Relaxed structures: KFeSe2

In KFeSe2, one Fe atom in 8 was replaced by Co or Ni. All runs used one cell of 32 atoms, in which the atoms and the lattice relaxed.

Co substituting for Fe in KFeSe2 (C2/c), 1 in 8, spin-polarized, relaxed in r2SCAN:
32
Lattice="-5.8623 5.8761 5.2516 -5.8623 -5.8761 5.2516 2.9838 0 10.3153" pbc="T T T"
Fe -0.557 0.044 1.311
Fe -1.651 -0.036 3.928
Se -3.413 1.324 4.676
Se -0.977 -1.321 5.761
Se -4.642 4.547 5.81
Co -2.731 0.052 6.506
K -6.405 1.618 6.557
Se -4.486 -1.321 7.251
Se -2.05 1.324 8.335
Se -5.738 -4.542 8.416
Se -9.406 1.32 8.455
K -0.153 -1.624 9.059
Fe -3.812 -0.036 9.084
K -3.83 4.253 9.108
K -7.496 -1.623 9.156
Se -5.587 1.334 9.847
Se -3.131 -1.319 10.942
K -4.921 -4.258 11.706
Fe -4.906 0.044 11.7
K -1.24 1.618 11.663
K -8.594 1.627 11.757
Se 0.652 -1.319 12.385
Se -3.016 4.545 12.414
Se -6.683 -1.329 12.453
Se -4.228 1.322 13.562
K -2.326 -1.624 14.268
Fe -6.005 -0.046 14.309
Se -4.114 -4.554 15.016
Se -7.782 1.32 15.06
Se -5.326 -1.331 16.164
Fe -7.102 0.036 16.915
Fe -8.199 -0.046 19.521

Co substituting for Fe in KFeSe2 (C2/c), 1 in 8, spin-polarized, relaxed in PBEsol:
32
Lattice="-5.6217 5.7384 4.9784 -5.6217 -5.7384 4.9784 3.0126 0 9.9475" pbc="T T T"
Fe -0.529 0.017 1.264
Fe -1.562 -0.006 3.762
Se -3.275 1.321 4.492
Se -0.861 -1.324 5.487
Se -4.412 4.41 5.505
Co -2.572 0.009 6.22
K -6.143 1.571 6.223
Se -4.284 -1.324 6.954
Se -1.869 1.321 7.948
Se -5.442 -4.407 8
Se -8.996 1.318 7.989
K -7.166 -1.57 8.712
K -0.034 -1.575 8.702
Fe -3.582 -0.006 8.678
K -3.6 4.168 8.706
Se -5.324 1.332 9.418
Se -2.874 -1.31 10.443
K -4.623 -4.167 11.195
Fe -4.616 0.017 11.176
K -8.194 1.564 11.199
K -1.066 1.575 11.194
Se -6.354 -1.329 11.914
Se 0.742 -1.31 11.945
Se -2.805 4.414 11.923
Se -3.913 1.319 12.946
K -2.098 -1.575 13.685
Fe -5.651 -0.019 13.676
Se -3.84 -4.419 14.421
Se -7.392 1.318 14.408
Se -4.948 -1.324 15.443
Fe -6.688 0.012 16.172
Fe -7.724 -0.019 18.668

Ni substituting for Fe in KFeSe2 (C2/c), 1 in 8, spin-polarized, relaxed in r2SCAN:
32
Lattice="-5.8675 5.8614 5.2832 -5.8675 -5.8614 5.2832 2.9499 0 10.3387" pbc="T T T"
Fe -0.554 0.053 1.293
Fe -1.654 -0.039 3.914
Se -3.416 1.293 4.718
Se -1.011 -1.323 5.765
Se -4.646 4.54 5.827
Ni -2.745 0.026 6.533
K -6.392 1.613 6.601
Se -4.48 -1.323 7.301
Se -2.075 1.293 8.348
Se -5.751 -4.519 8.437
Se -9.412 1.323 8.504
K -0.191 -1.621 9.07
K -3.84 4.246 9.132
K -7.518 -1.616 9.217
Fe -3.836 -0.039 9.152
Se -5.607 1.342 9.912
Se -3.162 -1.312 11.016
K -4.966 -4.248 11.748
K -1.27 1.615 11.702
Fe -4.937 0.053 11.773
K -8.613 1.62 11.816
Se 0.622 -1.312 12.389
Se -3.05 4.535 12.449
Se -6.712 -1.321 12.522
Se -4.256 1.326 13.635
K -2.35 -1.621 14.335
Fe -6.034 -0.042 14.381
Se -4.152 -4.535 15.053
Se -7.814 1.323 15.128
Se -5.358 -1.326 16.239
Fe -7.138 0.041 16.985
Fe -8.242 -0.042 19.589

Ni substituting for Fe in KFeSe2 (C2/c), 1 in 8, spin-polarized, relaxed in PBEsol:
32
Lattice="-5.6225 5.7147 5.0622 -5.6225 -5.7147 5.0622 2.9282 0 10.019" pbc="T T T"
Fe -0.524 0.025 1.212
Fe -1.562 -0.014 3.727
Se -3.27 1.291 4.534
Se -0.901 -1.325 5.482
Se -4.412 4.39 5.546
Ni -2.599 0.003 6.295
K -6.106 1.555 6.351
Se -4.297 -1.325 7.107
Se -5.457 -4.379 8.051
Se -8.986 1.321 8.115
Se -1.928 1.291 8.055
K -0.128 -1.57 8.738
K -3.64 4.152 8.791
K -7.181 -1.563 8.861
Fe -3.636 -0.014 8.863
Se -5.364 1.335 9.601
Se -2.934 -1.301 10.628
K -4.714 -4.159 11.301
K -1.135 1.58 11.304
Fe -4.674 0.025 11.378
K -8.222 1.559 11.357
Se 0.664 -1.301 11.981
Se -2.88 4.397 12.032
Se -6.409 -1.325 12.106
Se -3.969 1.323 13.144
K -2.142 -1.57 13.871
Fe -5.712 -0.013 13.872
Se -3.923 -4.392 14.527
Se -7.457 1.321 14.599
Se -5.012 -1.318 15.639
Fe -6.757 0.015 16.367
Fe -7.803 -0.013 18.861
